Computed properties of RbLi2BiBr5Cl (P1)

This crystal was built from RbLi2BiCl6 (R-3) by replacing 83.3% of the Cl by Br in an ordered pattern.

We optimised the atoms and lattice with plane-wave r2SCAN. We then ran the hybrid HSE06 on the result. For comparison we relaxed it with PBEsol.

Computing times, on virtual CPUs of a shared AMD EPYC server
Method | k-points | One run
r2SCAN | 5×5×5 | 4.2 min on 1 CPU
PBEsol | 5×5×5 | 2.6 min on 1 CPU
HSE06 | 3×3×3 | 69 s on 2 CPUs
DD-r2SCANH | 3×3×3 | 2.1 min on 2 CPUs
One run is the wall time to compute the 10-atom cell from scratch, at fixed geometry with those k-points, plus any analysis of its bands, orbitals and charges, which differs between methods. One run of DD-r2SCANH leaves out the run for its permittivity.

Spin-orbit coupling is left out of the properties listed below, though the crystal holds Bi. The formation energy's elemental references include the Br2 molecule.

{"space_group": "P1 (No. 1)", "abc_angstrom": [6.928, 6.936, 8.999], "angles": [69.84, 69.01, 60.25], "sites": [["Li", "1a", 0.162, 0.1692, 0.4813], ["Li", "1a", 0.8312, 0.8399, 0.5031], ["Br", "1a", 0.7831, 0.447, 0.6879], ["Br", "1a", 0.2204, 0.5517, 0.3031], ["Br", "1a", 0.4398, 0.0989, 0.6901], ["Br", "1a", 0.5617, 0.8993, 0.3034], ["Br", "1a", 0.1, 0.7785, 0.6917], ["Cl", "1a", 0.9005, 0.1953, 0.3336], ["Rb", "1a", 0.0001, 0.0236, 0.0064], ["Bi", "1a", 0.5012, 0.4965, 0.4993]]}

Band gap (eV): r2SCAN gives 3.85, HSE06 gives 4.29, PBEsol gives 3.35
Formation energy (eV/atom): r2SCAN gives −1.588, PBEsol gives −1.447
Volume per atom (Å³): r2SCAN gives 34.30, PBEsol gives 33.17
Mean static permittivity: r2SCAN gives 9.5, PBEsol gives 8.9

In r2SCAN the gap is indirect; the valence edge is mainly Br p; the conduction edge is mainly Bi p and Br p. The hybrid DD-r2SCANH in a DFT program disagrees on the band gap, giving 5.69 eV.

At 0 K, r2SCAN finds no imaginary vibration at the zone centre.